Relaxed structures from a DFT study of Mo on Ge's site in GeO2 (P3121)

They can include metastable forms and reference structures, such as a clean host or a free molecule. Learned potentials proposed many of the starting structures, and made any amorphous part.

A periodic cell (Ge23MoO48, net moment 2 μB), relaxed in HSE06:
72
Lattice="-4.9875 -8.6387 0 -9.9751 0 0 0 0 -11.3487" pbc="T T T"
Ge -11.084 -1.979 -11.335
O -6.727 -0.423 -10.978
O -4.276 -4.652 -10.887
O -9.222 -4.743 -10.813
O -1.716 -0.435 -10.822
O -8.725 -7.34 -9.977
O -13.825 -7.244 -10.031
O -11.255 -3.061 -9.977
O -6.245 -2.951 -9.993
Ge -7.691 -8.632 -9.456
Ge -5.24 -4.278 -9.482
Ge -10.232 -4.36 -9.446
Mo -7.758 -0.043 -9.438
O -11.242 -5.679 -8.936
O -6.257 -5.579 -8.943
O -3.736 -1.289 -8.94
O -8.92 -1.4 -8.842
O -6.705 -8.194 -8.089
O -4.243 -3.887 -8.108
O -11.661 -8.224 -7.97
O -9.275 -4.01 -8.027
Ge -6.088 -6.653 -7.579
Ge -3.626 -2.357 -7.57
Ge -11.054 -6.668 -7.508
Ge -8.678 -2.47 -7.492
O -4.439 -6.899 -7.078
O -9.408 -6.891 -7.018
O -7.003 -2.622 -7.045
O -1.992 -2.595 -7.035
O -11.932 -5.992 -6.162
O -6.919 -6.019 -6.182
O -4.501 -1.715 -6.209
O -9.476 -1.8 -6.1
Ge -13.581 -6.259 -5.682
Ge -8.558 -6.237 -5.65
Ge -6.138 -1.955 -5.684
Ge -1.163 -1.969 -5.638
O -4.247 -4.728 -5.177
O -6.755 -0.424 -5.152
O -1.748 -0.41 -5.154
O -9.192 -4.704 -5.135
O -13.742 -7.337 -4.323
O -8.719 -7.305 -4.283
O -11.284 -3.044 -4.278
O -6.253 -3.013 -4.307
Ge -12.726 -8.638 -3.78
Ge -7.716 -8.626 -3.778
Ge -10.218 -4.321 -3.776
Ge -5.228 -4.317 -3.799
O -11.221 -5.645 -3.281
O -6.268 -5.607 -3.283
O -3.733 -1.312 -3.286
O -8.761 -1.293 -3.234
O -11.728 -8.22 -2.418
O -6.73 -8.22 -2.404
O -9.246 -3.907 -2.393
O -4.211 -3.916 -2.441
Ge -11.11 -6.687 -1.891
Ge -6.125 -6.669 -1.911
Ge -8.6 -2.38 -1.882
Ge -3.573 -2.387 -1.925
O -9.473 -6.928 -1.362
O -4.472 -6.864 -1.432
O -6.949 -2.656 -1.415
O -1.937 -2.607 -1.386
O -4.424 -1.733 -0.557
O -11.97 -5.997 -0.54
O -6.97 -6.035 -0.526
O -9.43 -1.75 -0.479
Ge -6.072 -1.963 -0.078
Ge -8.606 -6.276 -0.001
Ge -3.653 -6.194 -0.047

A periodic cell (Ge23MoO48, charge +2), relaxed in DD-RSH-CAM:
72
Lattice="-4.9875 -8.6387 0 -9.9751 0 0 0 0 -11.3487" pbc="T T T"
Ge -8.618 -6.297 -11.345
O -9.233 -4.781 -10.824
O -4.215 -4.747 -10.772
O -1.729 -0.431 -10.799
O -6.709 -0.612 -10.728
O -13.67 -7.385 -10.149
O -8.724 -7.36 -9.995
O -6.221 -3.091 -10.013
O -11.166 -2.98 -10
Ge -10.196 -4.289 -9.504
Mo -7.715 -0.002 -9.459
Ge -2.722 0 -9.458
Ge -5.208 -4.348 -9.41
O -6.176 -5.659 -8.916
O -11.21 -5.544 -8.899
O -3.733 -1.281 -8.923
O -8.685 -1.253 -8.767
O -11.693 -8.028 -8.193
O -6.721 -8.206 -8.115
O -9.198 -3.889 -8.146
O -4.244 -3.859 -8.09
Ge -3.629 -2.342 -7.57
Ge -6.122 -6.706 -7.546
Ge -11.039 -6.484 -7.488
Ge -8.64 -2.486 -7.395
O -9.47 -6.859 -6.99
O -4.484 -6.92 -7.048
O -6.996 -2.552 -6.996
O -2.025 -2.585 -7.019
O -6.979 -6.055 -6.209
O -12.013 -6.037 -6.187
O -9.544 -1.754 -6.173
O -4.515 -1.707 -6.24
Ge -3.661 -6.291 -5.663
Ge -8.576 -6.26 -5.628
Ge -6.091 -1.955 -5.632
Ge -1.201 -1.966 -5.646
O -4.265 -4.785 -5.131
O -9.225 -4.744 -5.144
O -6.749 -0.455 -5.133
O -1.773 -0.441 -5.136
O -13.711 -7.368 -4.337
O -8.715 -7.333 -4.302
O -11.242 -3.045 -4.317
O -6.2 -3.03 -4.308
Ge -7.726 -8.637 -3.784
Ge -10.208 -4.305 -3.79
Ge -5.218 -4.332 -3.777
Ge -7.717 0 -3.783
O -11.187 -5.609 -3.261
O -3.724 -1.304 -3.268
O -6.251 -5.592 -3.249
O -8.719 -1.274 -3.229
O -11.74 -8.182 -2.431
O -6.763 -8.195 -2.432
O -9.255 -3.855 -2.434
O -4.236 -3.892 -2.423
Ge -11.079 -6.682 -1.935
Ge -6.188 -6.671 -1.919
Ge -8.647 -2.351 -1.901
Ge -3.587 -2.376 -1.94
O -4.556 -6.886 -1.391
O -7.025 -2.611 -1.377
O -1.991 -2.582 -1.356
O -9.504 -6.931 -1.327
O -11.984 -6.083 -0.571
O -4.483 -1.775 -0.58
O -7.014 -6.054 -0.546
O -9.469 -1.721 -0.516
Ge -3.653 -6.151 -0.171
Ge -6.05 -2.156 -0.079
Ge -1.134 -1.932 -0.02

A periodic cell (Ge23MoO48, charge +1, net moment 1 μB), relaxed in DD-RSH-CAM:
72
Lattice="-4.9875 -8.6387 0 -9.9751 0 0 0 0 -11.3487" pbc="T T T"
Ge -8.624 -6.293 -11.34
O -9.228 -4.782 -10.8
O -4.258 -4.73 -10.807
O -6.645 -0.519 -10.807
O -1.717 -0.453 -10.793
O -8.702 -7.364 -9.997
O -13.753 -7.294 -10.027
O -11.19 -3.026 -10.009
O -6.211 -3.042 -10.002
Mo -12.699 -8.634 -9.462
Ge -7.688 -8.638 -9.455
Ge -10.201 -4.311 -9.473
Ge -5.216 -4.323 -9.431
O -11.198 -5.59 -8.903
O -6.204 -5.611 -8.898
O -8.766 -1.33 -8.879
O -3.71 -1.277 -8.916
O -6.71 -8.181 -8.115
O -11.638 -8.12 -8.107
O -9.238 -3.897 -8.103
O -4.241 -3.854 -8.105
Ge -3.633 -2.343 -7.569
Ge -6.114 -6.678 -7.548
Ge -11.041 -6.58 -7.514
Ge -8.663 -2.419 -7.487
O -9.449 -6.853 -6.991
O -4.487 -6.909 -7.038
O -7.029 -2.551 -7.016
O -2.032 -2.582 -7.009
O -11.985 -6.05 -6.199
O -6.968 -6.053 -6.195
O -9.539 -1.747 -6.192
O -4.532 -1.721 -6.244
Ge -13.603 -6.293 -5.674
Ge -6.123 -1.965 -5.664
Ge -8.573 -6.255 -5.63
Ge -1.18 -1.97 -5.649
O -9.208 -4.751 -5.108
O -4.242 -4.789 -5.136
O -6.742 -0.463 -5.123
O -1.764 -0.45 -5.128
O -13.698 -7.365 -4.338
O -8.704 -7.338 -4.307
O -11.223 -3.046 -4.316
O -6.202 -3.045 -4.337
Ge -12.696 -8.637 -3.779
Ge -7.717 -8.636 -3.782
Ge -10.196 -4.304 -3.767
Ge -5.206 -4.329 -3.791
O -3.709 -1.302 -3.258
O -11.192 -5.589 -3.224
O -6.235 -5.586 -3.244
O -8.704 -1.276 -3.22
O -11.733 -8.171 -2.434
O -6.754 -8.182 -2.434
O -4.218 -3.885 -2.449
O -9.234 -3.848 -2.42
Ge -11.113 -6.668 -1.896
Ge -6.17 -6.663 -1.911
Ge -3.58 -2.38 -1.931
Ge -8.613 -2.347 -1.884
O -4.553 -6.886 -1.365
O -6.995 -2.596 -1.359
O -1.976 -2.584 -1.362
O -9.522 -6.913 -1.317
O -7.022 -6.055 -0.55
O -4.458 -1.779 -0.573
O -12.019 -6.083 -0.543
O -9.469 -1.727 -0.518
Ge -3.679 -6.207 -0.074
Ge -6.048 -2.062 -0.048
Ge -11.098 -1.958 -0.009

A periodic cell (Ge23MoO48, net moment 2 μB), relaxed in DD-RSH-CAM:
72
Lattice="-4.9875 -8.6387 0 -9.9751 0 0 0 0 -11.3487" pbc="T T T"
Ge -11.092 -1.998 -11.336
O -6.721 -0.474 -10.957
O -4.272 -4.696 -10.859
O -9.219 -4.795 -10.779
O -1.712 -0.487 -10.787
O -13.794 -7.258 -10.062
O -8.682 -7.369 -10.012
O -11.207 -3.087 -10.008
O -6.205 -2.982 -10.026
Ge -7.669 -8.633 -9.456
Ge -5.217 -4.278 -9.484
Ge -10.209 -4.361 -9.442
Mo -7.743 -0.035 -9.439
O -11.202 -5.649 -8.902
O -6.213 -5.55 -8.911
O -3.694 -1.261 -8.905
O -8.881 -1.38 -8.816
O -6.702 -8.143 -8.124
O -9.268 -3.961 -8.054
O -4.238 -3.835 -8.142
O -11.657 -8.177 -7.988
Ge -6.098 -6.633 -7.578
Ge -3.636 -2.339 -7.569
Ge -11.066 -6.648 -7.505
Ge -8.687 -2.452 -7.491
O -9.453 -6.863 -6.983
O -4.483 -6.874 -7.045
O -7.045 -2.603 -7.01
O -2.038 -2.576 -7
O -11.976 -6.013 -6.191
O -6.964 -6.039 -6.214
O -4.547 -1.738 -6.243
O -9.521 -1.828 -6.129
Ge -13.591 -6.277 -5.681
Ge -6.149 -1.974 -5.682
Ge -8.567 -6.251 -5.649
Ge -1.175 -1.99 -5.635
O -9.189 -4.75 -5.102
O -4.245 -4.778 -5.143
O -6.753 -0.475 -5.118
O -1.744 -0.461 -5.12
O -13.7 -7.365 -4.355
O -8.674 -7.331 -4.316
O -11.247 -3.073 -4.307
O -6.212 -3.041 -4.34
Ge -7.694 -8.627 -3.779
Ge -10.199 -4.321 -3.777
Ge -5.208 -4.318 -3.799
Ge -7.718 0.001 -3.78
O -6.231 -5.579 -3.253
O -3.691 -1.286 -3.252
O -11.181 -5.618 -3.248
O -8.719 -1.266 -3.202
O -4.207 -3.869 -2.474
O -11.726 -8.171 -2.45
O -6.726 -8.17 -2.437
O -9.244 -3.858 -2.427
Ge -11.122 -6.669 -1.892
Ge -6.138 -6.649 -1.913
Ge -8.611 -2.364 -1.884
Ge -3.582 -2.373 -1.926
O -4.518 -6.837 -1.403
O -6.992 -2.638 -1.389
O -1.981 -2.586 -1.354
O -9.52 -6.905 -1.328
O -7.016 -6.055 -0.56
O -12.016 -6.016 -0.575
O -4.47 -1.761 -0.592
O -9.472 -1.773 -0.513
Ge -3.664 -6.207 -0.051
Ge -6.083 -1.988 -0.083
Ge -8.617 -6.294 -0.001
